Tetragonal Ag2CdPbO4 from first principles

Ag2CdPbO4 was derived from Li2CdPbO4 (I-42m) by replacing Li by Ag.

The geometry is from r2SCAN (our DFT code, 500 eV cutoff) under symmetry constraints. Values from PBEsol (our DFT code) and the machine-learned potential SevenNet-0 follow a separate relaxation.

Computing times, on virtual CPUs of a shared AMD EPYC server
Method | k-points | One run
r2SCAN (our DFT code) | 10×10×10 | 2.1 min on 1 CPU
r2SCAN (VASP) | 10×10×10 | not given
PBEsol (our DFT code) | 10×10×10 | 68 s on 1 CPU
r2SCAN+rVV10 (VASP) | 10×10×10 | not given
TASK (VASP) | 10×10×10 | not given
HSE06 (our DFT code) | 6×6×6 | 61 s on 4 CPUs
SevenNet-0 | n/a | under 1 s on 1 CPU
One run is the wall time to compute the 8-atom cell from scratch, at fixed geometry with those k-points, plus any analysis of its bands, orbitals and charges, which differs between methods.

The cell's proportions changed by 45% as it relaxed. The density of states is a broadened average over interpolated bands, and can be 20% or more from the value at the Fermi level itself.

Tetragonal, I-42m (No. 121), with a = 4.986 Å, c = 10.943 Å
Ag 4d (0, 1/2, 1/4)
O 8i (0.258, 0.258, 0.3885)
Cd 2b (0, 0, 1/2)
Pb 2a (0, 0, 0)

At 0 K, PBEsol finds it unstable against strain.

Property | Method and value
Formation energy (eV/atom) | r2SCAN gives −0.595, PBEsol gives −0.477, SevenNet-0 gives −0.552
Volume per atom (Å³) | r2SCAN gives 17.00, PBEsol gives 16.67, SevenNet-0 gives 17.89
Density of states at E_F (states/eV per atom) | r2SCAN gives 0.29, PBEsol gives 0.33
Highest phonon at Γ (cm⁻¹) | PBEsol gives 481, SevenNet-0 gives 457

It has no band gap in r2SCAN, and the states at the Fermi level are mainly O p and Ag d.